Relaxed structures: Hf4Mn3Ir

In Hf4Mn3Ir, a fraction x of the Hf atoms was replaced by Ti. Every composition used one cell of 8 atoms with 4 of these sites, and the atoms and the lattice relaxed.

Hf4Mn3Ir (Pmmm), spin-polarized, relaxed in r2SCAN:
{"group": "Pmmm", "cell": {"a": 3.184, "b": 4.523, "c": 8.947}, "sites": [["Hf", "1a", 0, 0, 0], ["Hf", "1c", 0, 0, 0.5], ["Hf", "2r", 0, 0.5, 0.2414], ["Ir", "1h", 0.5, 0.5, 0.5], ["Mn", "1f", 0.5, 0.5, 0], ["Mn", "2s", 0.5, 0, 0.2492]]}

Hf4Mn3Ir (Pmmm), spin-polarized, relaxed in HISS:
{"group": "Pmmm", "cell": {"a": 3.167, "b": 4.54, "c": 9.039}, "sites": [["Hf", "1a", 0, 0, 0], ["Hf", "1c", 0, 0, 0.5], ["Hf", "2r", 0, 0.5, 0.2435], ["Ir", "1h", 0.5, 0.5, 0.5], ["Mn", "1f", 0.5, 0.5, 0], ["Mn", "2s", 0.5, 0, 0.2501]]}

Hf3TiMn3Ir (Pmmm), spin-polarized, relaxed in r2SCAN (doubtful):
{"group": "Pmmm", "cell": {"a": 3.182, "b": 4.464, "c": 8.811}, "sites": [["Hf", "1c", 0, 0, 0.5], ["Hf", "2r", 0, 0.5, 0.2376], ["Ir", "1h", 0.5, 0.5, 0.5], ["Mn", "1f", 0.5, 0.5, 0], ["Mn", "2s", 0.5, 0, 0.239], ["Ti", "1a", 0, 0, 0]]}

Hf3TiMn3Ir (Pmmm), spin-polarized, relaxed in HISS:
{"group": "Pmmm", "cell": {"a": 3.134, "b": 4.491, "c": 8.889}, "sites": [["Hf", "1c", 0, 0, 0.5], ["Hf", "2r", 0, 0.5, 0.2384], ["Ir", "1h", 0.5, 0.5, 0.5], ["Mn", "1f", 0.5, 0.5, 0], ["Mn", "2s", 0.5, 0, 0.2408], ["Ti", "1a", 0, 0, 0]]}

Hf2Ti2Mn3Ir (Pmmm), spin-polarized, relaxed in r2SCAN (doubtful):
{"group": "Pmmm", "cell": {"a": 3.116, "b": 4.405, "c": 8.737}, "sites": [["Hf", "2r", 0, 0.5, 0.2411], ["Ir", "1h", 0.5, 0.5, 0.5], ["Mn", "1f", 0.5, 0.5, 0], ["Mn", "2s", 0.5, 0, 0.2498], ["Ti", "1a", 0, 0, 0], ["Ti", "1c", 0, 0, 0.5]]}

HfTi3Mn3Ir (Pmmm), spin-polarized, relaxed in r2SCAN (doubtful):
{"group": "Pmmm", "cell": {"a": 3.052, "b": 4.37, "c": 8.58}, "sites": [["Hf", "1a", 0, 0, 0], ["Ir", "1h", 0.5, 0.5, 0.5], ["Mn", "1f", 0.5, 0.5, 0], ["Mn", "2s", 0.5, 0, 0.2588], ["Ti", "1c", 0, 0, 0.5], ["Ti", "2r", 0, 0.5, 0.2452]]}

HfTi3Mn3Ir (Pmmm), spin-polarized, relaxed in HISS (doubtful):
{"group": "Pmmm", "cell": {"a": 3.026, "b": 4.415, "c": 8.579}, "sites": [["Hf", "1a", 0, 0, 0], ["Ir", "1h", 0.5, 0.5, 0.5], ["Mn", "1f", 0.5, 0.5, 0], ["Mn", "2s", 0.5, 0, 0.262], ["Ti", "1c", 0, 0, 0.5], ["Ti", "2r", 0, 0.5, 0.2413]]}

Ti4Mn3Ir (Pmmm), spin-polarized, relaxed in r2SCAN (doubtful):
{"group": "Pmmm", "cell": {"a": 3.017, "b": 4.304, "c": 8.466}, "sites": [["Ir", "1h", 0.5, 0.5, 0.5], ["Mn", "1f", 0.5, 0.5, 0], ["Mn", "2s", 0.5, 0, 0.2484], ["Ti", "1a", 0, 0, 0], ["Ti", "1c", 0, 0, 0.5], ["Ti", "2r", 0, 0.5, 0.2402]]}
